Relaxed structures: LuCuAs2

In LuCuAs2, one Cu atom in 8 was replaced by Mn, Co or Au. All runs used one cell of 32 atoms, in which the atoms and the lattice relaxed.

LuCuAs2 (P4/nmm), relaxed in HSE06:
{"group": "P4/nmm", "origin": 2, "cell": {"a": 3.836, "c": 9.835}, "sites": [["As", "2b", 0.25, 0.75, 0.5], ["As", "2c", 0.25, 0.25, 0.8349], ["Cu", "2a", 0.25, 0.75, 0], ["Lu", "2c", 0.25, 0.25, 0.2654]]}

Mn substituting for Cu in LuCuAs2 (P4/nmm), 1 in 8, spin-polarized, relaxed in r2SCAN:
{"group": "I-4m2", "cell": {"a": 7.687, "c": 19.561}, "sites": [["As", "2c", 0, 0.5, 0.25], ["As", "2d", 0, 0.5, 0.75], ["As", "4e", 0, 0, 0.2496], ["As", "8h", 0.2495, 0.2505, 0.25], ["As", "8i", 0, 0.2488, 0.5831], ["As", "8i", 0, 0.2513, 0.0815], ["Cu", "2b", 0, 0, 0.5], ["Cu", "4f", 0, 0.5, 0.5013], ["Cu", "8g", 0.2463, 0.2463, 0.5], ["Lu", "8i", 0, 0.2485, 0.3654], ["Lu", "8i", 0, 0.2537, 0.8651], ["Mn", "2a", 0, 0, 0]]}

Mn substituting for Cu in LuCuAs2 (P4/nmm), 1 in 8, spin-polarized, relaxed in PBEsol:
{"group": "I-4m2", "cell": {"a": 7.651, "c": 19.05}, "sites": [["As", "2c", 0, 0.5, 0.25], ["As", "2d", 0, 0.5, 0.75], ["As", "4e", 0, 0, 0.2496], ["As", "8h", 0.2496, 0.2504, 0.25], ["As", "8i", 0, 0.2488, 0.5842], ["As", "8i", 0, 0.2489, 0.0819], ["Cu", "2b", 0, 0, 0.5], ["Cu", "4f", 0, 0.5, 0.5007], ["Cu", "8g", 0.2473, 0.2473, 0.5], ["Lu", "8i", 0, 0.2492, 0.3669], ["Lu", "8i", 0, 0.2536, 0.8669], ["Mn", "2a", 0, 0, 0]]}

Mn substituting for Cu in LuCuAs2 (P4/nmm), 1 in 8, spin-polarized, relaxed in HSE06:
{"group": "I-4m2", "cell": {"a": 7.701, "c": 19.755}, "sites": [["As", "2c", 0, 0.5, 0.25], ["As", "2d", 0, 0.5, 0.75], ["As", "4e", 0, 0, 0.2497], ["As", "8h", 0.2496, 0.2504, 0.25], ["As", "8i", 0, 0.249, 0.584], ["As", "8i", 0, 0.2518, 0.0828], ["Cu", "2b", 0, 0, 0.5], ["Cu", "4f", 0, 0.5, 0.5012], ["Cu", "8g", 0.2458, 0.2458, 0.5], ["Lu", "8i", 0, 0.2483, 0.3654], ["Lu", "8i", 0, 0.254, 0.8649], ["Mn", "2a", 0, 0, 0]]}

Co substituting for Cu in LuCuAs2 (P4/nmm), 1 in 8, spin-polarized, relaxed in r2SCAN:
{"group": "I-4m2", "cell": {"a": 7.674, "c": 19.427}, "sites": [["As", "2c", 0, 0.5, 0.25], ["As", "2d", 0, 0.5, 0.75], ["As", "4e", 0, 0, 0.2494], ["As", "8h", 0.2499, 0.2501, 0.75], ["As", "8i", 0, 0.2493, 0.5825], ["As", "8i", 0, 0.2494, 0.0804], ["Co", "2a", 0, 0, 0], ["Cu", "2b", 0, 0, 0.5], ["Cu", "4f", 0, 0.5, 0.5004], ["Cu", "8g", 0.2489, 0.2489, 0.5], ["Lu", "8i", 0, 0.2494, 0.3665], ["Lu", "8i", 0, 0.2506, 0.8677]]}

Co substituting for Cu in LuCuAs2 (P4/nmm), 1 in 8, spin-polarized, relaxed in PBEsol:
{"group": "I-4m2", "cell": {"a": 7.657, "c": 18.836}, "sites": [["As", "2c", 0, 0.5, 0.25], ["As", "2d", 0, 0.5, 0.75], ["As", "4e", 0, 0, 0.2494], ["As", "8h", 0.2499, 0.2501, 0.25], ["As", "8i", 0, 0.2455, 0.0803], ["As", "8i", 0, 0.2495, 0.5837], ["Co", "2a", 0, 0, 0], ["Cu", "2b", 0, 0, 0.5], ["Cu", "4f", 0, 0.5, 0.0007], ["Cu", "8g", 0.249, 0.249, 0.5], ["Lu", "8i", 0, 0.2501, 0.3681], ["Lu", "8i", 0, 0.2514, 0.8688]]}

Co substituting for Cu in LuCuAs2 (P4/nmm), 1 in 8, spin-polarized, relaxed in HSE06:
{"group": "I-4m2", "cell": {"a": 7.682, "c": 19.634}, "sites": [["As", "2c", 0, 0.5, 0.25], ["As", "2d", 0, 0.5, 0.75], ["As", "4e", 0, 0, 0.2496], ["As", "8h", 0.2499, 0.2501, 0.75], ["As", "8i", 0, 0.2493, 0.5832], ["As", "8i", 0, 0.2501, 0.0816], ["Co", "2a", 0, 0, 0], ["Cu", "2b", 0, 0, 0.5], ["Cu", "4f", 0, 0.5, 0.5006], ["Cu", "8g", 0.2478, 0.2478, 0.5], ["Lu", "8i", 0, 0.2496, 0.3668], ["Lu", "8i", 0, 0.2502, 0.8678]]}

Au substituting for Cu in LuCuAs2 (P4/nmm), 1 in 8, relaxed in r2SCAN:
{"group": "I-4m2", "cell": {"a": 7.685, "c": 19.636}, "sites": [["As", "2c", 0, 0.5, 0.25], ["As", "2d", 0, 0.5, 0.75], ["As", "4e", 0, 0, 0.2495], ["As", "8h", 0.2494, 0.2506, 0.75], ["As", "8i", 0, 0.2516, 0.5813], ["As", "8i", 0, 0.2587, 0.0866], ["Au", "2a", 0, 0, 0], ["Cu", "2b", 0, 0, 0.5], ["Cu", "4f", 0, 0.5, 0.0014], ["Cu", "8g", 0.2464, 0.2464, 0.5], ["Lu", "8i", 0, 0.2461, 0.3662], ["Lu", "8i", 0, 0.2494, 0.8669]]}

Au substituting for Cu in LuCuAs2 (P4/nmm), 1 in 8, relaxed in PBEsol:
{"group": "I-4m2", "cell": {"a": 7.656, "c": 19.172}, "sites": [["As", "2c", 0, 0.5, 0.25], ["As", "2d", 0, 0.5, 0.75], ["As", "4e", 0, 0, 0.2493], ["As", "8h", 0.2494, 0.2506, 0.75], ["As", "8i", 0, 0.2516, 0.5826], ["As", "8i", 0, 0.2587, 0.088], ["Au", "2a", 0, 0, 0], ["Cu", "2b", 0, 0, 0.5], ["Cu", "4f", 0, 0.5, 0.0014], ["Cu", "8g", 0.2468, 0.2468, 0.5], ["Lu", "8i", 0, 0.2457, 0.3672], ["Lu", "8i", 0, 0.2496, 0.8679]]}

Au substituting for Cu in LuCuAs2 (P4/nmm), 1 in 8, relaxed in HSE06:
{"group": "I-4m2", "cell": {"a": 7.697, "c": 19.781}, "sites": [["As", "2c", 0, 0.5, 0.25], ["As", "2d", 0, 0.5, 0.75], ["As", "4e", 0, 0, 0.2496], ["As", "8h", 0.2495, 0.2505, 0.75], ["As", "8i", 0, 0.2515, 0.5821], ["As", "8i", 0, 0.2572, 0.087], ["Au", "2a", 0, 0, 0], ["Cu", "2b", 0, 0, 0.5], ["Cu", "4f", 0, 0.5, 0.0014], ["Cu", "8g", 0.2465, 0.2465, 0.5], ["Lu", "8i", 0, 0.2461, 0.3664], ["Lu", "8i", 0, 0.2495, 0.867]]}
